Relaxed structures: LiMnNbO4

In LiMnNbO4, one O atom in 16 (site 1 of 2) was replaced by N or F. All runs used one cell of 28 atoms, in which the atoms and the lattice relaxed.

LiMnNbO4 (P4322), spin-polarized, relaxed in PBE (VASP):
{"group": "P4_322", "cell": {"a": 6.153, "c": 8.697}, "sites": [["Li", "4a", 0, 0.2296, 0.5], ["Mn", "4b", 0.2373, 0.5, 0.75], ["Nb", "4c", 0.2507, 0.2507, 0.125], ["O", "8d", 0.0023, 0.2517, 0.2476], ["O", "8d", 0.2538, 0.5, 0.9986]]}

N substituting for O (site 1 of 2) in LiMnNbO4 (P4322), 1 in 16, spin-polarized, relaxed in PBE (VASP):
28
Lattice="6.026 -0.006 0.003 -0.0053 6.0873 0.0068 0.0037 0.0091 8.8838" pbc="T T T"
O 1.554 0.007 0.015
O 1.553 3.07 0.045
Mn 3.026 4.632 0.009
O 4.498 3.076 0.05
Nb 1.506 1.518 1.109
Li 4.614 0.009 2.098
O 3.018 1.518 2.241
O 6.012 1.506 2.185
Mn 4.593 3.05 2.22
O 0.014 4.586 2.243
O 3.052 4.579 2.205
Nb 1.527 4.584 3.324
Mn 3 1.442 4.444
O 1.522 3.048 4.405
O 4.483 3.026 4.395
O 1.501 6.088 4.422
Li 0.001 1.419 4.499
O 4.479 6.011 4.624
Nb 4.549 4.456 5.61
O 2.882 1.605 6.614
O 0.111 4.508 6.644
Li 1.38 0.062 6.698
N 6.02 1.718 6.722
Mn 1.399 2.994 6.679
O 2.98 4.391 6.69
Nb 4.475 1.593 7.767
O 4.54 6.084 8.782
Li 0.022 4.683 8.885

F substituting for O (site 1 of 2) in LiMnNbO4 (P4322), 1 in 16, spin-polarized, relaxed in PBE (VASP):
28
Lattice="6.1821 0.0184 -0.0342 0.0184 6.1479 0.0004 -0.0483 0.0005 8.6885" pbc="T T T"
O 4.605 0.014 0.003
O 4.548 3.088 0.005
Li 0.039 4.701 0.014
Mn 3.087 4.694 0.016
Nb 1.517 1.556 1.07
O 6.17 1.571 2.112
O 3.052 1.57 2.17
Mn 4.675 3.091 2.162
O 3.069 4.597 2.159
O 6.182 4.622 2.159
Li 4.757 6.158 2.156
Nb 1.532 4.617 3.256
Li 0.032 1.41 4.207
O 4.64 0.014 4.347
Mn 3.091 1.483 4.342
O 4.611 3.078 4.336
O 1.563 6.147 4.329
O 1.538 3.078 4.354
Nb 4.642 4.63 5.41
F 6.149 1.452 6.407
O 3 1.598 6.505
Mn 1.573 3.164 6.487
O -0.015 4.567 6.515
O 3.1 4.67 6.518
Li 1.555 6.118 6.48
Nb 4.527 1.533 7.645
O 1.462 3.08 8.636
O 1.476 0.035 8.677
